Relaxed structures: AgCNS

The amount of Se in AgCNS was varied, by putting it in place of one N atom in cells of 32 and 16 atoms. In each cell the atoms and the lattice relaxed.

Se substituting for N in AgCNS (Pnnm), 12.5% Se, spin-polarized, relaxed in HSE06:
32
Lattice="-7.3757 -0.004 -4.2244 7.3757 0.004 -4.2244 -0.0098 -11.7495 0" pbc="T T T"
Ag -1.991 -7.844 -6.371
S 0.61 -8.647 -6.348
C 1.311 -7.144 -6.311
N 1.803 -6.095 -6.303
N -1.76 -5.647 -6.311
C -1.274 -4.596 -6.319
Ag 2.011 -3.893 -6.322
S -0.571 -3.093 -6.343
N -1.797 -11.516 -4.224
N 5.262 -11.497 -4.224
C -2.299 -10.473 -4.224
C 4.853 -10.415 -4.224
Ag 1.596 -9.782 -4.224
Ag -5.508 -9.696 -4.224
S -3.017 -8.972 -4.224
S 4.225 -8.879 -4.224
S -4.177 -2.861 -4.224
S 3.084 -2.78 -4.224
Ag -1.626 -1.989 -4.224
Ag 5.733 -1.945 -4.224
C -4.769 -1.334 -4.224
C 2.379 -1.276 -4.224
Se -6.275 -0.438 -4.224
N 1.902 -0.222 -4.224
S 0.61 -8.647 -2.101
Ag -1.991 -7.844 -2.078
C 1.311 -7.144 -2.138
N 1.803 -6.095 -2.146
N -1.76 -5.647 -2.138
C -1.274 -4.596 -2.13
Ag 2.011 -3.893 -2.127
S -0.571 -3.093 -2.106

Se substituting for N in AgCNS (Pnnm), 12.5% Se, spin-polarized, relaxed in PBEsol:
32
Lattice="-7.0497 -0.0244 -4.0382 7.0497 0.0244 -4.0382 -0.0375 -11.5484 0" pbc="T T T"
S 0.436 -8.533 -6.063
Ag -2.023 -7.635 -6.1
Ag 2.009 -3.899 -6.075
S -0.443 -3.007 -6.06
C 1.197 -7.06 -6.017
N 1.745 -6.023 -6.006
N -1.741 -5.523 -6.029
C -1.2 -4.483 -6.03
N -1.67 -11.275 -4.038
N 5.001 -11.264 -4.038
C -2.228 -10.244 -4.038
C 4.553 -10.181 -4.038
Ag 1.404 -9.706 -4.038
Ag -5.376 -9.576 -4.038
S -3.002 -8.772 -4.038
S 3.875 -8.667 -4.038
S -3.885 -2.891 -4.038
S 3.056 -2.788 -4.038
Ag -1.478 -1.868 -4.038
Ag 5.528 -1.83 -4.038
C -4.44 -1.338 -4.038
C 2.303 -1.308 -4.038
Se -5.984 -0.482 -4.038
N 1.781 -0.259 -4.038
C 1.197 -7.06 -2.059
N 1.745 -6.023 -2.071
S 0.436 -8.533 -2.013
Ag -2.023 -7.635 -1.977
N -1.741 -5.523 -2.048
C -1.2 -4.483 -2.046
Ag 2.009 -3.899 -2.001
S -0.443 -3.007 -2.017

Se substituting for N in AgCNS (Pnnm), 12.5% Se, spin-polarized, relaxed in r2SCAN:
32
Lattice="-7.0955 -0.12 -4.0456 7.0955 0.12 -4.0456 -0.1943 -11.5781 0" pbc="T T T"
Ag -2.34 -7.508 -6.237
Ag 2.153 -4.057 -6.167
S 0.15 -8.555 -6.091
S -0.339 -3.033 -6.069
C 1.035 -7.163 -6.023
N 1.69 -6.197 -5.998
N -1.888 -5.385 -6.033
C -1.228 -4.422 -6.031
N -1.774 -11.101 -4.046
N 4.912 -11.127 -4.046
C -2.402 -10.116 -4.046
C 4.367 -10.097 -4.046
Ag 1.035 -9.892 -4.046
Ag -5.573 -9.705 -4.046
S -3.249 -8.695 -4.046
S 3.559 -8.653 -4.046
S -3.734 -2.987 -4.046
S 3.171 -2.862 -4.046
Ag -1.292 -1.698 -4.046
Ag 5.579 -1.713 -4.046
C -4.344 -1.466 -4.046
C 2.331 -1.437 -4.046
Se -5.896 -0.627 -4.046
N 1.734 -0.436 -4.046
C 1.035 -7.163 -2.068
N 1.69 -6.197 -2.094
N -1.888 -5.385 -2.058
C -1.228 -4.422 -2.06
S 0.15 -8.555 -2.001
S -0.339 -3.033 -2.022
Ag -2.34 -7.508 -1.854
Ag 2.153 -4.057 -1.924

Se substituting for N in AgCNS (Pnnm), 25% Se, spin-polarized, relaxed in HSE06:
16
Lattice="0 0 4.2068 7.4599 -0.0616 0 -0.09 11.8922 0" pbc="T T T"
N 5.436 0.187 0
C 5.005 1.261 0
Ag 1.838 2.088 0
S 4.366 2.797 0
S 3.138 9.032 0
Ag 5.734 9.839 0
C 2.538 10.557 0
Se 1.037 11.458 0
S 0.649 3.194 2.103
Ag 5.499 3.887 2.103
C 1.328 4.707 2.103
N 1.806 5.761 2.103
N 5.687 6.089 2.103
C 6.148 7.151 2.103
Ag 1.928 7.969 2.103
S 6.822 8.669 2.103

Se substituting for N in AgCNS (Pnnm), 25% Se, spin-polarized, relaxed in PBEsol:
16
Lattice="0 0 4.0042 7.1631 -0.052 0 -0.0814 11.7164 0" pbc="T T T"
N 5.241 0.217 0
C 4.768 1.288 0
Ag 1.667 2.015 0
S 4.077 2.801 0
S 3.133 8.852 0
Ag 5.585 9.777 0
C 2.531 10.383 0
Se 0.997 11.248 0
S 0.492 3.12 2.002
Ag 5.18 3.908 2.002
C 1.233 4.604 2.002
N 1.767 5.648 2.002
N 5.424 6.024 2.002
C 5.94 7.077 2.002
Ag 1.955 7.785 2.002
S 6.666 8.569 2.002

Se substituting for N in AgCNS (Pnnm), 25% Se, spin-polarized, relaxed in r2SCAN:
16
Lattice="0 0 4.0503 7.1748 0.1603 0 0.2661 11.77 0" pbc="T T T"
N 5.322 0.55 0
C 4.791 1.587 0
Ag 1.656 1.995 0
S 4.018 3.055 0
S 3.552 8.799 0
Ag 5.937 10.106 0
C 2.995 10.346 0
Se 1.475 11.238 0
S 0.428 3.149 2.025
Ag 5.075 4.281 2.025
C 1.306 4.548 2.025
N 1.963 5.512 2.025
N 5.505 6.416 2.025
C 6.154 7.386 2.025
Ag 2.332 7.684 2.025
S 7.02 8.789 2.025
